Relaxed structures: Ga3In2As4Sb

In Ga3In2As4Sb, every As atom was replaced by N or P. Each began in the structure of Ga3In2As4Sb, and the atoms and the lattice relaxed within its symmetry.

Ga3In2As4Sb (Imm2), relaxed in mBEEF (VASP):
{"group": "Imm2", "cell": {"a": 4.187, "b": 4.206, "c": 29.816}, "sites": [["As", "2b", 0, 0.5, 0.1398], ["As", "2b", 0, 0.5, 0.5487], ["As", "2b", 0, 0.5, 0.7458], ["As", "2b", 0, 0.5, 0.9573], ["Ga", "2a", 0, 0, 0.003], ["Ga", "2a", 0, 0, 0.4112], ["Ga", "2a", 0, 0, 0.5941], ["In", "2a", 0, 0, 0.1926], ["In", "2a", 0, 0, 0.7985], ["Sb", "2b", 0, 0.5, 0.3589]]}

Ga3In2As4Sb (Imm2), relaxed in HSE12s (our DFT code):
{"group": "Imm2", "cell": {"a": 4.185, "b": 4.198, "c": 29.804}, "sites": [["As", "2a", 0, 0, 0.1401], ["As", "2a", 0, 0, 0.5488], ["As", "2a", 0, 0, 0.7458], ["As", "2a", 0, 0, 0.9571], ["Ga", "2b", 0, 0.5, 0.0029], ["Ga", "2b", 0, 0.5, 0.4109], ["Ga", "2b", 0, 0.5, 0.5945], ["In", "2b", 0, 0.5, 0.193], ["In", "2b", 0, 0.5, 0.7982], ["Sb", "2a", 0, 0, 0.3586]]}

Ga3In2As4Sb (Imm2), relaxed in LDA (CP2K):
{"group": "Imm2", "cell": {"a": 4.144, "b": 4.16, "c": 29.502}, "sites": [["As", "2a", 0, 0, 0.1398], ["As", "2a", 0, 0, 0.5487], ["As", "2a", 0, 0, 0.7458], ["As", "2a", 0, 0, 0.9572], ["Ga", "2b", 0, 0.5, 0.0029], ["Ga", "2b", 0, 0.5, 0.4111], ["Ga", "2b", 0, 0.5, 0.5943], ["In", "2b", 0, 0.5, 0.1928], ["In", "2b", 0, 0.5, 0.7984], ["Sb", "2a", 0, 0, 0.359]]}

Ga3In2N4Sb (Imm2), relaxed in PBEsol (our DFT code):
{"group": "Imm2", "cell": {"a": 3.229, "b": 3.287, "c": 30.976}, "sites": [["Ga", "2b", 0, 0.5, 0.0207], ["Ga", "2b", 0, 0.5, 0.4493], ["Ga", "2b", 0, 0.5, 0.5915], ["In", "2b", 0, 0.5, 0.1707], ["In", "2b", 0, 0.5, 0.7603], ["N", "2a", 0, 0, 0.1255], ["N", "2a", 0, 0, 0.5551], ["N", "2a", 0, 0, 0.7141], ["N", "2a", 0, 0, 0.9845], ["Sb", "2a", 0, 0, 0.3783]]}

Ga3In2N4Sb (Imm2), relaxed in HSE06 (our DFT code):
{"group": "Imm2", "cell": {"a": 3.234, "b": 3.302, "c": 31.745}, "sites": [["Ga", "2a", 0, 0, 0.0223], ["Ga", "2a", 0, 0, 0.4529], ["Ga", "2a", 0, 0, 0.5911], ["In", "2a", 0, 0, 0.168], ["In", "2a", 0, 0, 0.755], ["N", "2b", 0, 0.5, 0.1242], ["N", "2b", 0, 0.5, 0.5556], ["N", "2b", 0, 0.5, 0.71], ["N", "2b", 0, 0.5, 0.9869], ["Sb", "2b", 0, 0.5, 0.3841]]}

Ga3In2N4Sb (Imm2), relaxed in HSE12s (our DFT code):
{"group": "Imm2", "cell": {"a": 3.224, "b": 3.291, "c": 31.683}, "sites": [["Ga", "2b", 0, 0.5, 0.0225], ["Ga", "2b", 0, 0.5, 0.4532], ["Ga", "2b", 0, 0.5, 0.5911], ["In", "2b", 0, 0.5, 0.1678], ["In", "2b", 0, 0.5, 0.7546], ["N", "2a", 0, 0, 0.1241], ["N", "2a", 0, 0, 0.5556], ["N", "2a", 0, 0, 0.7097], ["N", "2a", 0, 0, 0.9871], ["Sb", "2a", 0, 0, 0.3843]]}

Ga3In2N4Sb (Imm2), relaxed in LDA (CP2K):
{"group": "Imm2", "cell": {"a": 3.214, "b": 3.273, "c": 30.744}, "sites": [["Ga", "2a", 0, 0, 0.0204], ["Ga", "2a", 0, 0, 0.4488], ["Ga", "2a", 0, 0, 0.5915], ["In", "2a", 0, 0, 0.1709], ["In", "2a", 0, 0, 0.761], ["N", "2b", 0, 0.5, 0.1257], ["N", "2b", 0, 0.5, 0.555], ["N", "2b", 0, 0.5, 0.7145], ["N", "2b", 0, 0.5, 0.9842], ["Sb", "2b", 0, 0.5, 0.378]]}

Ga3In2P4Sb (Imm2), relaxed in PBEsol (our DFT code):
{"group": "Imm2", "cell": {"a": 4.04, "b": 4.064, "c": 28.885}, "sites": [["Ga", "2a", 0, 0, 0.0045], ["Ga", "2a", 0, 0, 0.4146], ["Ga", "2a", 0, 0, 0.594], ["In", "2a", 0, 0, 0.1909], ["In", "2a", 0, 0, 0.7954], ["P", "2b", 0, 0.5, 0.1385], ["P", "2b", 0, 0.5, 0.5493], ["P", "2b", 0, 0.5, 0.7435], ["P", "2b", 0, 0.5, 0.9598], ["Sb", "2b", 0, 0.5, 0.3595]]}

Ga3In2P4Sb (Imm2), relaxed in mBEEF (VASP):
{"group": "Imm2", "cell": {"a": 4.063, "b": 4.079, "c": 29.046}, "sites": [["Ga", "2b", 0, 0.5, 0.0039], ["Ga", "2b", 0, 0.5, 0.415], ["Ga", "2b", 0, 0.5, 0.5938], ["In", "2b", 0, 0.5, 0.1912], ["In", "2b", 0, 0.5, 0.796], ["P", "2a", 0, 0, 0.1386], ["P", "2a", 0, 0, 0.5489], ["P", "2a", 0, 0, 0.7437], ["P", "2a", 0, 0, 0.9595], ["Sb", "2a", 0, 0, 0.3595]]}

Ga3In2P4Sb (Imm2), relaxed in HSE06 (our DFT code):
{"group": "Imm2", "cell": {"a": 4.059, "b": 4.08, "c": 29.009}, "sites": [["Ga", "2b", 0, 0.5, 0.0044], ["Ga", "2b", 0, 0.5, 0.4142], ["Ga", "2b", 0, 0.5, 0.5942], ["In", "2b", 0, 0.5, 0.1912], ["In", "2b", 0, 0.5, 0.7955], ["P", "2a", 0, 0, 0.1389], ["P", "2a", 0, 0, 0.5494], ["P", "2a", 0, 0, 0.7436], ["P", "2a", 0, 0, 0.9595], ["Sb", "2a", 0, 0, 0.3592]]}

Ga3In2P4Sb (Imm2), relaxed in HSE12s (our DFT code):
{"group": "Imm2", "cell": {"a": 4.055, "b": 4.076, "c": 28.98}, "sites": [["Ga", "2a", 0, 0, 0.0044], ["Ga", "2a", 0, 0, 0.4142], ["Ga", "2a", 0, 0, 0.5942], ["In", "2a", 0, 0, 0.1912], ["In", "2a", 0, 0, 0.7955], ["P", "2b", 0, 0.5, 0.1389], ["P", "2b", 0, 0.5, 0.5494], ["P", "2b", 0, 0.5, 0.7436], ["P", "2b", 0, 0.5, 0.9595], ["Sb", "2b", 0, 0.5, 0.3591]]}

Ga3In2P4Sb (Imm2), relaxed in LDA (CP2K):
{"group": "Imm2", "cell": {"a": 4.012, "b": 4.037, "c": 28.682}, "sites": [["Ga", "2a", 0, 0, 0.0044], ["Ga", "2a", 0, 0, 0.4145], ["Ga", "2a", 0, 0, 0.5939], ["In", "2a", 0, 0, 0.191], ["In", "2a", 0, 0, 0.7956], ["P", "2b", 0, 0.5, 0.1385], ["P", "2b", 0, 0.5, 0.5493], ["P", "2b", 0, 0.5, 0.7437], ["P", "2b", 0, 0.5, 0.9596], ["Sb", "2b", 0, 0.5, 0.3595]]}

Ga3In2P4Sb (Imm2), held on the lattice of Ga3In2As4Sb, relaxed in r2SCAN (our DFT code):
{"group": "Imm2", "cell": {"a": 4.186, "b": 4.201, "c": 29.785}, "sites": [["Ga", "2b", 0, 0.5, 0.0045], ["Ga", "2b", 0, 0.5, 0.414], ["Ga", "2b", 0, 0.5, 0.5942], ["In", "2b", 0, 0.5, 0.1912], ["In", "2b", 0, 0.5, 0.7956], ["P", "2a", 0, 0, 0.1389], ["P", "2a", 0, 0, 0.5494], ["P", "2a", 0, 0, 0.7436], ["P", "2a", 0, 0, 0.9595], ["Sb", "2a", 0, 0, 0.3591]]}

Ga3In2P4Sb (Imm2), held on the lattice of Ga3In2As4Sb, relaxed in PBEsol (our DFT code):
{"group": "Imm2", "cell": {"a": 4.177, "b": 4.193, "c": 29.658}, "sites": [["Ga", "2a", 0, 0, 0.0045], ["Ga", "2a", 0, 0, 0.4142], ["Ga", "2a", 0, 0, 0.5943], ["In", "2a", 0, 0, 0.1911], ["In", "2a", 0, 0, 0.7953], ["P", "2b", 0, 0.5, 0.139], ["P", "2b", 0, 0.5, 0.5495], ["P", "2b", 0, 0.5, 0.7435], ["P", "2b", 0, 0.5, 0.9595], ["Sb", "2b", 0, 0.5, 0.3591]]}

Ga3In2P4Sb (Imm2), held on the lattice of Ga3In2As4Sb, relaxed in HSE06 (our DFT code):
{"group": "Imm2", "cell": {"a": 4.192, "b": 4.205, "c": 29.806}, "sites": [["Ga", "2b", 0, 0.5, 0.0044], ["Ga", "2b", 0, 0.5, 0.4136], ["Ga", "2b", 0, 0.5, 0.5945], ["In", "2b", 0, 0.5, 0.1915], ["In", "2b", 0, 0.5, 0.7955], ["P", "2a", 0, 0, 0.1394], ["P", "2a", 0, 0, 0.5495], ["P", "2a", 0, 0, 0.7437], ["P", "2a", 0, 0, 0.9592], ["Sb", "2a", 0, 0, 0.3587]]}

Ga3In2P4Sb (Imm2), held on the lattice of Ga3In2As4Sb, relaxed in HSE12s (our DFT code):
{"group": "Imm2", "cell": {"a": 4.187, "b": 4.2, "c": 29.776}, "sites": [["Ga", "2b", 0, 0.5, 0.0044], ["Ga", "2b", 0, 0.5, 0.4136], ["Ga", "2b", 0, 0.5, 0.5946], ["In", "2b", 0, 0.5, 0.1915], ["In", "2b", 0, 0.5, 0.7955], ["P", "2a", 0, 0, 0.1395], ["P", "2a", 0, 0, 0.5495], ["P", "2a", 0, 0, 0.7437], ["P", "2a", 0, 0, 0.9592], ["Sb", "2a", 0, 0, 0.3586]]}

Ga3In2P4Sb (Imm2), held on the lattice of Ga3In2As4Sb, relaxed in LDA (CP2K):
{"group": "Imm2", "cell": {"a": 4.148, "b": 4.164, "c": 29.456}, "sites": [["Ga", "2b", 0, 0.5, 0.0045], ["Ga", "2b", 0, 0.5, 0.414], ["Ga", "2b", 0, 0.5, 0.5943], ["In", "2b", 0, 0.5, 0.1912], ["In", "2b", 0, 0.5, 0.7955], ["P", "2a", 0, 0, 0.139], ["P", "2a", 0, 0, 0.5494], ["P", "2a", 0, 0, 0.7436], ["P", "2a", 0, 0, 0.9594], ["Sb", "2a", 0, 0, 0.3591]]}
